Relaxed structures: WMo3S4Te4

One point defect at a time was put into WMo3S4Te4: Mo vacancy (next to 2 S); Te vacancy (next to 3 Mo); Te vacancy (next to 2 Mo and 1 W). The perfect cell has 24 atoms. Its lattice was held, and the atoms relaxed.

WMo3S4Te4 (Pmm2), relaxed in r2SCAN+rVV10:
{"group": "Pmm2", "cell": {"a": 3.349, "b": 13.781, "c": 5.784}, "sites": [["Mo", "1a", 0, 0, 0.3145], ["Mo", "1b", 0, 0.5, 0.7165], ["Mo", "1d", 0.5, 0.5, 0.1843], ["S", "2g", 0, 0.111, 0.6353], ["S", "2h", 0.5, 0.389, 0.8652], ["Te", "2g", 0, 0.3668, 0.3703], ["Te", "2h", 0.5, 0.1334, 0.1299], ["W", "1c", 0.5, 0, 0.7834]]}

WMo3S4Te4 (Pmm2), relaxed in rVV10:
{"group": "Pmm2", "cell": {"a": 3.401, "b": 13.776, "c": 5.865}, "sites": [["Mo", "1a", 0, 0, 0.3103], ["Mo", "1b", 0, 0.5, 0.7216], ["Mo", "1d", 0.5, 0.5, 0.1884], ["S", "2g", 0, 0.1126, 0.631], ["S", "2h", 0.5, 0.3875, 0.8695], ["Te", "2g", 0, 0.3645, 0.3751], ["Te", "2h", 0.5, 0.1358, 0.1252], ["W", "1c", 0.5, 0, 0.7783]]}

A neutral Mo vacancy (next to 2 S) in WMo3S4Te4 (Pmm2), 24-atom cell, relaxed in r2SCAN+rVV10:
{"group": "Amm2", "cell": {"a": 13.781, "b": 6.698, "c": 11.568}, "sites": [["Mo", "2b", 0.5, 0, 0.6593], ["Mo", "4d", 0, 0.2499, 0.0929], ["Mo", "4e", 0.5, 0.2483, 0.8846], ["S", "4c", 0.3874, 0, 0.8134], ["S", "4c", 0.3883, 0, 0.3249], ["S", "8f", 0.1111, 0.2496, 0.9326], ["Te", "4c", 0.1333, 0, 0.1857], ["Te", "4c", 0.1337, 0, 0.6846], ["Te", "8f", 0.3714, 0.2289, 0.0664], ["W", "2a", 0, 0, 0.3589], ["W", "2a", 0, 0, 0.8582]]}

A neutral Mo vacancy (next to 2 S) in WMo3S4Te4 (Pmm2), 24-atom cell, relaxed in rVV10:
{"group": "Amm2", "cell": {"a": 13.776, "b": 6.802, "c": 11.729}, "sites": [["Mo", "2b", 0.5, 0, 0.657], ["Mo", "4d", 0, 0.2498, 0.0953], ["Mo", "4e", 0.5, 0.2495, 0.8819], ["S", "4c", 0.3861, 0, 0.8114], ["S", "4c", 0.3872, 0, 0.3209], ["S", "8f", 0.1127, 0.2496, 0.9351], ["Te", "4c", 0.1356, 0, 0.1884], ["Te", "4c", 0.136, 0, 0.6871], ["Te", "8f", 0.3686, 0.2323, 0.0634], ["W", "2a", 0, 0, 0.3619], ["W", "2a", 0, 0, 0.8611]]}

A neutral Te vacancy (next to 3 Mo) in WMo3S4Te4 (Pmm2), 24-atom cell, relaxed in r2SCAN+rVV10:
23
Lattice="-3.3492 0 -5.7842 3.3492 0 -5.7842 0 -13.7805 0" pbc="T T T"
Mo 0 -13.756 -9.75
Te 0 -5.062 -9.412
S 0 -12.217 -7.899
S 0 -1.5 -7.893
Mo 0 -6.937 -7.468
W -1.673 -13.749 -7.038
W 1.673 -13.749 -7.038
S -1.691 -8.441 -6.563
S 1.691 -8.441 -6.563
S -1.627 -5.407 -6.544
S 1.627 -5.407 -6.544
Te -1.68 -11.912 -5.031
Te 1.68 -11.912 -5.031
Te -1.674 -1.812 -5.036
Te 1.674 -1.812 -5.036
Mo -1.748 -6.916 -4.708
Mo 1.748 -6.916 -4.708
Mo 0 -13.751 -3.968
Te 0 -5.108 -3.687
Te 0 -8.732 -3.642
S 0 -12.223 -2.112
S 0 -1.499 -2.111
Mo 0 -6.912 -1.638

A neutral Te vacancy (next to 3 Mo) in WMo3S4Te4 (Pmm2), 24-atom cell, relaxed in rVV10:
23
Lattice="-3.4012 0 -5.8645 3.4012 0 -5.8645 0 -13.7764 0" pbc="T T T"
Mo 0 -13.749 -9.901
Te 0 -5.031 -9.522
S 0 -12.187 -8.026
S 0 -1.518 -8.019
Mo 0 -6.944 -7.551
W -1.699 -13.741 -7.157
W 1.699 -13.741 -7.157
S -1.715 -8.467 -6.636
S 1.715 -8.467 -6.636
S -1.653 -5.39 -6.618
S 1.653 -5.39 -6.618
Te -1.707 -11.872 -5.119
Te 1.707 -11.872 -5.119
Te -1.7 -1.841 -5.124
Te 1.7 -1.841 -5.124
Mo -1.779 -6.921 -4.757
Mo 1.779 -6.921 -4.757
Mo 0 -13.744 -4.04
Te 0 -8.761 -3.672
Te 0 -5.085 -3.714
S 0 -12.195 -2.159
S 0 -1.518 -2.158
Mo 0 -6.917 -1.634

A neutral Te vacancy (next to 2 Mo and 1 W) in WMo3S4Te4 (Pmm2), 24-atom cell, relaxed in r2SCAN+rVV10:
23
Lattice="-3.3492 0 -5.7842 3.3492 0 -5.7842 0 -13.7805 0" pbc="T T T"
Mo 0.076 -13.748 -9.778
Te 0.006 -8.756 -9.428
Te -0.001 -5.082 -9.424
S 0.003 -12.235 -7.882
S -0.042 -1.48 -7.92
Mo -0.001 -6.922 -7.423
W -1.675 -13.754 -6.977
W 1.675 -13.753 -7.031
S -1.675 -8.453 -6.559
S 1.675 -8.448 -6.562
S -1.675 -5.391 -6.565
S 1.675 -5.391 -6.562
Te 1.675 -11.921 -5.039
Te -1.675 -1.849 -5.041
Te 1.675 -1.778 -4.991
Mo -1.675 -6.914 -4.718
Mo 1.675 -6.921 -4.715
Mo -0.076 -13.748 -3.994
Te -0.006 -8.756 -3.644
Te 0.001 -5.082 -3.64
S -0.003 -12.235 -2.097
S 0.042 -1.48 -2.136
Mo 0.001 -6.922 -1.639

A neutral Te vacancy (next to 2 Mo and 1 W) in WMo3S4Te4 (Pmm2), 24-atom cell, relaxed in rVV10:
23
Lattice="-3.4012 0 -5.8645 3.4012 0 -5.8645 0 -13.7764 0" pbc="T T T"
Mo 0.085 -13.738 -9.932
Te 0.007 -8.789 -9.541
Te -0.002 -5.051 -9.535
S 0 -12.201 -8.009
S -0.042 -1.494 -8.048
Mo -0.002 -6.923 -7.505
W 1.701 -13.741 -7.155
W -1.701 -13.741 -7.092
S -1.701 -8.477 -6.632
S 1.701 -8.469 -6.636
S -1.701 -5.371 -6.639
S 1.701 -5.371 -6.635
Te 1.701 -11.884 -5.127
Te -1.701 -1.884 -5.133
Te 1.701 -1.8 -5.084
Mo -1.701 -6.914 -4.768
Mo 1.701 -6.922 -4.765
Mo -0.085 -13.738 -4.068
Te -0.007 -8.789 -3.676
Te 0.002 -5.051 -3.67
S 0.042 -1.494 -2.183
S 0 -12.201 -2.145
Mo 0.002 -6.923 -1.64
